Relaxed structures: BaSi2

In BaSi2, one Si atom in 16 (site 2 of 3) was replaced by F or Na. All runs used one cell of 24 atoms, in which the atoms and the lattice relaxed.

F substituting for Si (site 2 of 3) in BaSi2 (Pnma), 1 in 16, spin-polarized, relaxed in HSE06:
24
Lattice="0.0225 -6.7279 -0.1073 -9.1537 0.0294 -0.0201 -0.0266 -0.1819 -11.43" pbc="T T T"
Si -6.4 -1.94 -11.088
F -8.622 -5.926 -10.935
Ba -6.265 -5.223 -10.412
Si -2.401 -4.098 -10.076
Si -2.985 -6.341 -9.88
Ba -0.146 -1.365 -9.361
Ba -4.771 -1.715 -7.914
Si -7.527 -3.852 -7.491
Si -7.445 -6.261 -7.383
Si -5.492 -4.983 -6.898
Ba -1.459 -5.032 -6.769
Si -1.834 -1.679 -6.108
Si -7.395 -4.994 -5.383
Si -3.801 -1.701 -4.704
Ba -7.831 -1.709 -4.607
Si -1.828 -2.911 -4.048
Si -1.825 -0.517 -4.018
Ba -4.522 -5.086 -3.652
Ba -9.139 -5.147 -1.919
Si -6.331 -2.979 -1.718
Si -6.413 -0.581 -1.722
Si -8.332 -1.856 -1.064
Ba -3.247 -1.693 -1.137
Si -3.106 -4.986 -0.497

F substituting for Si (site 2 of 3) in BaSi2 (Pnma), 1 in 16, spin-polarized, relaxed in PBEsol:
24
Lattice="-0.0027 -6.6213 -0.1002 -8.9177 -0.004 -0.0491 -0.0629 -0.1703 -11.2441" pbc="T T T"
Si -6.238 -1.896 -10.884
F -8.544 -5.894 -10.765
Ba -6.236 -5.123 -10.25
Si -2.535 -3.905 -9.855
Si -2.991 -6.182 -9.73
Ba -0.217 -1.375 -9.202
Ba -4.648 -1.755 -7.815
Si -7.381 -3.804 -7.387
Si -7.317 -6.229 -7.293
Si -5.339 -4.965 -6.835
Ba -1.509 -4.961 -6.691
Si -1.751 -1.668 -6.048
Si -7.264 -4.972 -5.283
Ba -7.563 -1.727 -4.562
Si -3.732 -1.689 -4.617
Si -1.742 -2.899 -3.975
Si -1.737 -0.493 -3.965
Ba -4.398 -5.021 -3.629
Ba -0.03 -5.101 -1.873
Si -6.101 -2.966 -1.71
Si -6.234 -0.554 -1.711
Si -8.144 -1.889 -1.077
Ba -3.108 -1.62 -1.116
Si -3.103 -4.894 -0.521

F substituting for Si (site 2 of 3) in BaSi2 (Pnma), 1 in 16, spin-polarized, relaxed in r2SCAN:
24
Lattice="0.0188 -6.7511 -0.0993 -9.1809 0.0248 -0.036 -0.0466 -0.1686 -11.4535" pbc="T T T"
Si -6.452 -1.928 -11.124
F -8.684 -5.955 -10.952
Ba -6.332 -5.225 -10.425
Si -2.527 -4.006 -10.043
Si -2.967 -6.341 -9.94
Ba -0.167 -1.39 -9.374
Ba -4.766 -1.749 -7.98
Si -7.547 -3.877 -7.509
Si -7.474 -6.289 -7.412
Si -5.511 -5.019 -6.941
Ba -1.486 -5.041 -6.794
Si -1.841 -1.678 -6.121
Si -7.406 -5.03 -5.413
Si -3.815 -1.703 -4.733
Ba -7.847 -1.723 -4.636
Si -1.845 -2.91 -4.061
Si -1.842 -0.517 -4.033
Ba -4.541 -5.099 -3.664
Ba -0.008 -5.2 -1.87
Si -6.341 -2.981 -1.728
Si -6.446 -0.586 -1.732
Si -8.356 -1.883 -1.08
Ba -3.256 -1.671 -1.122
Si -3.112 -4.978 -0.451

Na substituting for Si (site 2 of 3) in BaSi2 (Pnma), 1 in 16, spin-polarized, relaxed in HSE06:
24
Lattice="0 -6.8003 0 -9.0917 0 0.0519 0.0672 0 -11.4459" pbc="T T T"
Si -6.374 -1.7 -10.994
Ba -5.548 -5.1 -10.372
Na 0.021 -5.1 -9.997
Si -2.62 -6.322 -9.773
Si -2.62 -3.878 -9.773
Ba -0.15 -1.7 -9.181
Ba -4.614 -1.7 -8.006
Si -7.347 -6.314 -7.469
Si -7.347 -3.886 -7.469
Si -5.383 -5.1 -6.818
Ba -1.547 -5.1 -6.707
Si -1.823 -1.7 -6.095
Si -7.35 -5.1 -5.414
Si -3.804 -1.7 -4.717
Ba -7.738 -1.7 -4.625
Si -1.839 -2.89 -4.019
Si -1.839 -0.51 -4.019
Ba -4.478 -5.1 -3.48
Ba -8.996 -5.1 -2.288
Si -6.399 -2.896 -1.62
Si -6.399 -0.504 -1.62
Si -8.402 -1.7 -0.972
Ba -3.128 -1.7 -0.961
Si -2.57 -5.1 -0.339

Na substituting for Si (site 2 of 3) in BaSi2 (Pnma), 1 in 16, spin-polarized, relaxed in PBEsol:
24
Lattice="0 -6.6771 0 -8.935 0 0.0214 0.0286 0 -11.24" pbc="T T T"
Si -6.273 -1.669 -10.765
Ba -5.564 -5.008 -10.216
Na -0.007 -5.008 -9.913
Si -2.638 -6.204 -9.605
Si -2.638 -3.812 -9.605
Ba -0.201 -1.669 -9.014
Ba -4.575 -1.669 -7.823
Si -7.256 -6.223 -7.373
Si -7.256 -3.793 -7.373
Si -5.271 -5.008 -6.726
Ba -1.533 -5.008 -6.585
Si -1.78 -1.669 -6.011
Si -7.259 -5.008 -5.304
Ba -7.582 -1.669 -4.556
Si -3.76 -1.669 -4.593
Si -1.774 -2.865 -3.932
Si -1.774 -0.474 -3.932
Ba -4.392 -5.008 -3.445
Ba -8.819 -5.008 -2.255
Si -6.259 -2.869 -1.603
Si -6.259 -0.47 -1.603
Si -8.285 -1.669 -0.977
Ba -3.07 -1.669 -0.991
Si -2.65 -5.008 -0.427

Na substituting for Si (site 2 of 3) in BaSi2 (Pnma), 1 in 16, spin-polarized, relaxed in r2SCAN:
24
Lattice="0 -6.8255 0 -9.1013 0 0.0537 0.0692 0 -11.4974" pbc="T T T"
Si -6.372 -1.706 -11.044
Ba -5.558 -5.119 -10.419
Na 0.034 -5.119 -10.044
Si -2.61 -6.339 -9.822
Si -2.61 -3.899 -9.822
Ba -0.147 -1.706 -9.211
Ba -4.62 -1.706 -8.047
Si -7.354 -6.331 -7.501
Si -7.354 -3.907 -7.501
Si -5.388 -5.119 -6.845
Ba -1.563 -5.119 -6.734
Si -1.831 -1.706 -6.118
Si -7.357 -5.119 -5.444
Si -3.813 -1.706 -4.741
Ba -7.732 -1.706 -4.648
Si -1.848 -2.896 -4.045
Si -1.848 -0.516 -4.045
Ba -4.488 -5.119 -3.487
Ba -9.01 -5.119 -2.303
Si -6.411 -2.903 -1.616
Si -6.411 -0.51 -1.616
Si -8.409 -1.706 -0.959
Ba -3.117 -1.706 -0.972
Si -2.569 -5.119 -0.338
